Relaxed structures: Fe6SSe5

Sheets with different numbers of layers were taken from layered Fe6SSe5, stacked as in the bulk. Each sheet stands free in vacuum, and its atoms and in-plane lattice relaxed.

A sheet of Fe6SSe5 (Pm), 1 layer, relaxed in rev-vdW-DF2 (VASP) (doubtful):
12
Lattice="3.6295 0 0 0 10.8857 0 0 0 15.8099" pbc="T T F"
Se 1.815 3.638 6.491
Se 1.815 7.257 6.528
Se 1.815 10.877 6.491
Fe 0 0.022 7.904
Fe 1.815 1.814 7.908
Fe 0 3.607 7.904
Fe 1.815 5.433 7.923
Fe 0 7.257 7.941
Fe 1.815 9.082 7.923
S 0 1.814 9.089
Se 0 5.42 9.327
Se 0 9.095 9.327

A sheet of Fe6SSe5 (Pm), 2 layers, relaxed in rev-vdW-DF2 (VASP) (doubtful):
24
Lattice="3.6296 0 0 0 10.8869 0 0 0 21.2055" pbc="T T F"
Se 1.815 0.012 6.49
Se 1.815 3.628 6.49
Se 1.815 7.264 6.494
Fe 0 0.033 7.906
Fe 1.815 1.82 7.927
Fe 0 3.607 7.906
Fe 1.815 5.441 7.897
Fe 0 7.265 7.905
Fe 1.815 9.087 7.897
S 0 1.82 9.108
Se 0 5.437 9.301
Se 0 9.091 9.302
Se 1.815 0.002 11.926
Se 1.815 3.616 11.894
Se 1.815 7.264 11.908
Fe 0 0 13.341
Fe 1.815 1.822 13.326
Fe 0 3.647 13.309
Fe 1.815 5.437 13.318
Fe 0 7.234 13.321
Fe 1.815 9.066 13.33
S 0 5.437 14.501
Se 0 1.834 14.732
Se 0 9.054 14.735
